Relaxed structures: HgZn2S3

Films of HgZn2S3 with (110) faces were cut to different thicknesses. Each has the bulk's composition, and bare surfaces. Indices refer to the conventional cell of the ordered crystal (Cmc21). The in-plane lattice was held at the bulk's, and all atoms relaxed.

HgZn2S3 (started in P21), relaxed in r2SCAN+D3(BJ):
{"group": "Cmc2_1", "cell": {"a": 3.875, "b": 20.598, "c": 6.365}, "sites": [["Hg", "4a", 0, 0.2156, 0.9958], ["S", "4a", 0, 0.1001, 0.8672], ["S", "4a", 0, 0.2115, 0.3945], ["S", "4a", 0, 0.4452, 0.8682], ["Zn", "4a", 0, 0.1045, 0.4997], ["Zn", "4a", 0, 0.4491, 0.4996]]}

The (110) surface of HgZn2S3 (P21), 3.8 Å film, relaxed in HSE06:
12
Lattice="6.4314 0 0 0 10.5303 0 0 0 16.0415" pbc="T T F"
S 0.941 2.137 6.457
S 4.015 4.352 6.665
Zn 3.08 2.331 7.152
Zn 6.343 0.451 7.551
Hg 6.308 4.062 7.603
S 1.019 9.024 7.718
S 4.235 0.78 8.323
Hg 3.092 5.743 8.439
Zn 3.128 9.353 8.49
Zn 6.296 7.473 8.89
S 0.799 5.453 9.376
S 4.157 7.668 9.584

The (110) surface of HgZn2S3 (P21), 3.8 Å film, relaxed in PBEsol:
12
Lattice="6.3597 0 0 0 10.4315 0 0 0 16.0415" pbc="T T F"
S 0.931 2.12 6.49
S 3.978 4.284 6.638
Zn 3.049 2.299 7.194
Zn 6.265 0.454 7.578
Hg 6.236 4.037 7.649
S 1.005 8.94 7.67
S 4.185 0.772 8.371
Hg 3.056 5.675 8.393
Zn 3.085 9.258 8.464
Zn 6.228 7.413 8.848
S 0.798 5.428 9.403
S 4.111 7.592 9.551

The (110) surface of HgZn2S3 (P21), 3.8 Å film, relaxed in r2SCAN:
12
Lattice="6.4 0 0 0 10.5273 0 0 0 16.0415" pbc="T T F"
S 0.935 2.128 6.488
S 3.998 4.317 6.636
Zn 3.066 2.321 7.171
Zn 6.308 0.453 7.571
Hg 6.284 4.069 7.647
S 1.008 9.029 7.71
S 4.208 0.773 8.331
Hg 3.084 5.732 8.395
Zn 3.108 9.349 8.47
Zn 6.266 7.48 8.87
S 0.798 5.484 9.405
S 4.135 7.673 9.553

The (110) surface of HgZn2S3 (P21), 3.8 Å film, relaxed in r2SCAN+D3(BJ):
12
Lattice="6.3643 0 0 0 10.477 0 0 0 16.0415" pbc="T T F"
S 0.927 2.112 6.464
S 3.976 4.313 6.621
Zn 3.049 2.317 7.163
Zn 6.27 0.446 7.565
Hg 6.257 4.048 7.642
S 1.001 8.97 7.69
S 4.184 0.785 8.352
Hg 3.075 5.707 8.399
Zn 3.088 9.308 8.476
Zn 6.232 7.438 8.879
S 0.793 5.441 9.42
S 4.109 7.642 9.577

The (110) surface of HgZn2S3 (P21), 7.6 Å film, relaxed in HSE06:
24
Lattice="6.4314 0 0 0 10.5303 0 0 0 19.8493" pbc="T T F"
S 0.917 2.012 6.414
S 3.913 4.458 6.579
Zn 3.041 2.417 7.041
Hg 6.25 4.035 7.235
S 0.911 9.024 7.726
Zn 0.152 0.645 8.122
S 4.154 0.8 8.277
Zn 3.037 9.319 8.355
Hg 3.221 5.445 8.757
S 0.711 5.39 9.143
Zn 0.099 7.637 9.367
S 4.144 7.699 9.543
S 0.928 1.379 10.307
Zn 3.314 1.441 10.482
S 3.927 3.688 10.706
Hg 0.006 3.633 11.092
Zn 6.253 10.289 11.494
S 0.938 8.278 11.573
Zn 3.368 8.433 11.727
S 4.127 0.054 12.124
Hg 3.034 5.043 12.614
Zn 6.256 6.661 12.809
S 0.697 4.62 13.27
S 4.133 7.066 13.436

The (110) surface of HgZn2S3 (P21), 7.6 Å film, relaxed in PBEsol:
24
Lattice="6.3597 0 0 0 10.4315 0 0 0 19.8493" pbc="T T F"
S 0.91 1.966 6.452
S 3.851 4.417 6.596
Zn 3.002 2.401 7.103
Hg 6.171 3.975 7.275
S 0.897 8.94 7.742
Zn 0.158 0.64 8.172
S 4.122 0.79 8.296
Zn 2.994 9.243 8.398
Hg 3.202 5.361 8.803
S 0.694 5.36 9.15
Zn 0.102 7.589 9.392
S 4.106 7.626 9.542
S 0.926 1.366 10.308
Zn 3.282 1.404 10.458
S 3.873 3.633 10.699
Hg 0.023 3.632 11.046
Zn 6.174 10.182 11.451
S 0.942 8.203 11.553
Zn 3.338 8.352 11.677
S 4.077 0.053 12.107
Hg 2.991 5.017 12.574
Zn 6.182 6.592 12.746
S 0.671 4.576 13.253
S 4.09 7.027 13.397

The (110) surface of HgZn2S3 (P21), 7.6 Å film, relaxed in r2SCAN:
24
Lattice="6.4 0 0 0 10.5273 0 0 0 19.8493" pbc="T T F"
S 0.903 2.031 6.47
S 3.921 4.421 6.542
Zn 3.022 2.423 7.08
Hg 6.244 4.061 7.379
S 0.902 9.035 7.742
Zn 0.147 0.65 8.146
S 4.138 0.794 8.271
Zn 3.014 9.339 8.37
Hg 3.164 5.533 8.617
S 0.717 5.43 9.252
Zn 0.1 7.663 9.384
S 4.128 7.722 9.528
S 0.928 1.353 10.321
Zn 3.3 1.412 10.465
S 3.917 3.646 10.597
Hg 6.364 3.542 11.232
Zn 6.214 10.264 11.479
S 0.938 8.281 11.578
Zn 3.347 8.425 11.703
S 4.102 0.04 12.107
Hg 3.044 5.014 12.47
Zn 6.222 6.653 12.769
S 0.721 4.654 13.307
S 4.103 7.044 13.38

The (110) surface of HgZn2S3 (P21), 7.6 Å film, relaxed in r2SCAN+D3(BJ):
24
Lattice="6.3643 0 0 0 10.477 0 0 0 19.8493" pbc="T T F"
S 0.894 2.015 6.46
S 3.895 4.418 6.544
Zn 3.005 2.418 7.081
Hg 6.212 4.041 7.382
S 0.891 8.973 7.73
Zn 0.145 0.637 8.139
S 4.115 0.791 8.272
Zn 2.994 9.288 8.369
Hg 3.162 5.502 8.64
S 0.712 5.399 9.26
Zn 0.101 7.628 9.392
S 4.105 7.691 9.546
S 0.923 1.341 10.304
Zn 3.283 1.404 10.457
S 3.894 3.633 10.59
Hg 6.344 3.53 11.21
Zn 6.176 10.221 11.48
S 0.932 8.241 11.577
Zn 3.327 8.395 11.711
S 4.073 0.059 12.119
Hg 3.03 4.991 12.467
Zn 6.187 6.614 12.768
S 0.713 4.614 13.305
S 4.076 7.017 13.389

The (110) surface of HgZn2S3 (P21), 11.4 Å film, relaxed in HSE06:
36
Lattice="6.4314 0 0 0 10.5303 0 0 0 23.657" pbc="T T F"
S 0.908 1.975 6.414
S 3.856 4.478 6.537
Zn 3.025 2.425 7.026
Hg 6.193 4.008 7.08
S 0.878 9.017 7.727
Zn 0.142 0.63 8.161
S 4.138 0.793 8.253
Zn 3.002 9.323 8.341
Hg 3.215 5.454 8.758
S 0.68 5.462 8.963
Zn 0.072 7.699 9.435
S 4.116 7.714 9.545
S 0.912 1.384 10.304
Zn 3.284 1.491 10.404
S 3.941 3.708 10.618
Hg 0.072 3.755 10.779
S 0.895 8.316 11.599
Zn 3.28 8.368 11.678
Zn 0.064 10.515 11.979
S 4.11 0.036 12.058
Hg 3.287 4.597 12.878
S 0.725 4.644 13.038
Zn 0.068 6.861 13.253
S 4.127 6.968 13.353
S 0.9 0.637 14.112
Zn 3.288 0.653 14.222
S 3.896 2.89 14.694
Hg 0 2.898 14.899
Zn 6.218 9.559 15.316
S 0.923 7.559 15.404
Zn 3.358 7.722 15.496
S 4.094 9.865 15.93
Hg 2.978 4.343 16.577
Zn 6.241 5.926 16.631
S 0.64 3.874 17.12
S 4.123 6.377 17.243

The (110) surface of HgZn2S3 (P21), 11.4 Å film, relaxed in PBEsol:
36
Lattice="6.3597 0 0 0 10.4315 0 0 0 23.657" pbc="T T F"
S 0.905 1.931 6.482
S 3.798 4.433 6.578
Zn 2.99 2.408 7.12
Hg 6.118 3.95 7.157
S 0.866 8.929 7.767
Zn 0.145 0.621 8.225
S 4.108 0.78 8.301
Zn 2.959 9.247 8.414
Hg 3.183 5.39 8.805
S 0.663 5.437 8.995
Zn 0.071 7.645 9.476
S 4.077 7.643 9.577
S 0.906 1.358 10.331
Zn 3.248 1.463 10.414
S 3.887 3.659 10.634
Hg 0.075 3.715 10.773
S 0.89 8.24 11.604
Zn 3.243 8.297 11.671
Zn 0.063 10.408 11.986
S 4.07 0.033 12.053
Hg 3.255 4.558 12.884
S 0.707 4.614 13.023
Zn 0.068 6.81 13.243
S 4.086 6.915 13.326
S 0.898 0.63 14.08
Zn 3.251 0.628 14.181
S 3.843 2.837 14.662
Hg 0.003 2.883 14.852
Zn 6.139 9.458 15.243
S 0.928 7.493 15.356
Zn 3.325 7.653 15.432
S 4.046 9.776 15.89
Hg 2.938 4.323 16.5
Zn 6.17 5.865 16.537
S 0.618 3.84 17.079
S 4.084 6.343 17.175

The (110) surface of HgZn2S3 (P21), 11.4 Å film, relaxed in r2SCAN:
36
Lattice="6.4 0 0 0 10.5273 0 0 0 23.657" pbc="T T F"
S 0.908 1.956 6.462
S 3.828 4.448 6.535
Zn 3.01 2.418 7.078
Hg 6.172 3.999 7.148
S 0.876 9.016 7.758
Zn 0.141 0.622 8.195
S 4.126 0.783 8.272
Zn 2.983 9.332 8.381
Hg 3.201 5.476 8.736
S 0.665 5.489 9.007
Zn 0.072 7.713 9.462
S 4.101 7.727 9.561
S 0.911 1.364 10.321
Zn 3.268 1.478 10.407
S 3.907 3.686 10.595
Hg 0.075 3.737 10.81
S 0.894 8.317 11.608
Zn 3.261 8.375 11.675
S 4.094 0.032 12.049
Zn 0.061 10.502 11.982
Hg 3.275 4.612 12.847
S 0.707 4.664 13.062
Zn 0.068 6.871 13.25
S 4.111 6.986 13.336
S 0.901 0.622 14.096
Zn 3.272 0.637 14.195
S 3.865 2.861 14.65
Hg 0.001 2.873 14.921
Zn 6.183 9.545 15.276
S 0.926 7.566 15.385
Zn 3.341 7.727 15.461
S 4.076 9.861 15.899
Hg 2.972 4.35 16.509
Zn 6.21 5.931 16.579
S 0.628 3.901 17.122
S 4.108 6.393 17.195

The (110) surface of HgZn2S3 (P21), 11.4 Å film, relaxed in r2SCAN+D3(BJ):
36
Lattice="6.3643 0 0 0 10.477 0 0 0 23.657" pbc="T T F"
S 0.893 1.951 6.468
S 3.811 4.439 6.537
Zn 2.992 2.415 7.087
Hg 6.149 3.999 7.189
S 0.864 8.96 7.755
Zn 0.137 0.615 8.198
S 4.102 0.782 8.281
Zn 2.963 9.286 8.388
Hg 3.189 5.458 8.733
S 0.666 5.461 9.048
Zn 0.072 7.68 9.473
S 4.079 7.693 9.575
S 0.906 1.347 10.318
Zn 3.251 1.47 10.409
S 3.884 3.67 10.587
Hg 0.074 3.699 10.837
S 0.889 8.276 11.609
Zn 3.242 8.338 11.678
S 4.071 0.034 12.048
Zn 0.06 10.449 11.979
Hg 3.256 4.611 12.82
S 0.702 4.639 13.07
Zn 0.069 6.84 13.247
S 4.088 6.962 13.338
S 0.896 0.616 14.082
Zn 3.254 0.63 14.184
S 3.849 2.849 14.609
Hg 0.007 2.851 14.924
Zn 6.145 9.5 15.269
S 0.92 7.528 15.376
Zn 3.319 7.694 15.459
S 4.046 9.826 15.902
Hg 2.967 4.311 16.468
Zn 6.174 5.895 16.57
S 0.629 3.87 17.12
S 4.075 6.359 17.189
